Relaxed structures: Pt4S3Se3Te2

A uniaxial stress strained Pt4S3Se3Te2 along [100]. Positive strain is tensile. The atoms and the rest of the lattice relaxed, so that the only stress is the imposed one.

Pt4S3Se3Te2 (Pm), +1.5% uniaxial strain along [100], relaxed in PBE+D3(BJ) (VASP):
{"group": "Pm", "cell": {"a": 4.939, "b": 3.758, "c": 13.033, "beta": 90.42}, "sites": [["Pt", "1a", 0.9949, 0, 0.5048], ["Pt", "1a", 0.9971, 0, 0.0006], ["Pt", "1b", 0.0048, 0.5, 0.2538], ["Pt", "1b", 0.9763, 0.5, 0.7401], ["S", "1a", 0.7217, 0, 0.6633], ["S", "1b", 0.2198, 0.5, 0.5844], ["S", "1b", 0.7778, 0.5, 0.4187], ["Se", "1a", 0.7303, 0, 0.1695], ["Se", "1b", 0.2528, 0.5, 0.0865], ["Se", "1b", 0.7424, 0.5, 0.9132], ["Te", "1a", 0.2763, 0, 0.8259], ["Te", "1a", 0.3059, 0, 0.3393]]}

Pt4S3Se3Te2 (Pm), +3% uniaxial strain along [100], relaxed in PBE+D3(BJ) (VASP):
{"group": "Pm", "cell": {"a": 5.012, "b": 3.749, "c": 13.005, "beta": 90.41}, "sites": [["Pt", "1a", 0.9949, 0, 0.5047], ["Pt", "1a", 0.9967, 0, 0.0007], ["Pt", "1b", 0.0051, 0.5, 0.2537], ["Pt", "1b", 0.9766, 0.5, 0.7403], ["S", "1a", 0.7246, 0, 0.6633], ["S", "1b", 0.2171, 0.5, 0.5844], ["S", "1b", 0.7803, 0.5, 0.4185], ["Se", "1a", 0.7323, 0, 0.1697], ["Se", "1b", 0.2504, 0.5, 0.0863], ["Se", "1b", 0.7441, 0.5, 0.9132], ["Te", "1a", 0.2741, 0, 0.826], ["Te", "1a", 0.3038, 0, 0.3392]]}

Pt4S3Se3Te2 (Pm), +4.5% uniaxial strain along [100], relaxed in PBE+D3(BJ) (VASP):
{"group": "Pm", "cell": {"a": 5.085, "b": 3.741, "c": 12.98, "beta": 90.38}, "sites": [["Pt", "1a", 0.995, 0, 0.5045], ["Pt", "1a", 0.9962, 0, 0.0007], ["Pt", "1b", 0.0055, 0.5, 0.2536], ["Pt", "1b", 0.9768, 0.5, 0.7404], ["S", "1a", 0.7276, 0, 0.6633], ["S", "1b", 0.2146, 0.5, 0.5844], ["S", "1b", 0.7828, 0.5, 0.4184], ["Se", "1a", 0.7346, 0, 0.1699], ["Se", "1b", 0.2479, 0.5, 0.0861], ["Se", "1b", 0.7459, 0.5, 0.9133], ["Te", "1a", 0.2716, 0, 0.8261], ["Te", "1a", 0.3015, 0, 0.3392]]}

Pt4S3Se3Te2 (Pm), +4.5% uniaxial strain along [100], other dimensions held, relaxed in PBE+D3(BJ) (VASP):
{"group": "Pm", "cell": {"a": 5.085, "b": 3.768, "c": 13.064, "beta": 90.43}, "sites": [["Pt", "1a", 0.9949, 0, 0.5045], ["Pt", "1a", 0.996, 0, 0.0007], ["Pt", "1b", 0.0051, 0.5, 0.2536], ["Pt", "1b", 0.9778, 0.5, 0.7405], ["S", "1a", 0.7306, 0, 0.6636], ["S", "1b", 0.2122, 0.5, 0.5844], ["S", "1b", 0.7848, 0.5, 0.4182], ["Se", "1a", 0.7361, 0, 0.17], ["Se", "1b", 0.2451, 0.5, 0.0863], ["Se", "1b", 0.7484, 0.5, 0.9131], ["Te", "1a", 0.2702, 0, 0.8262], ["Te", "1a", 0.2989, 0, 0.3389]]}
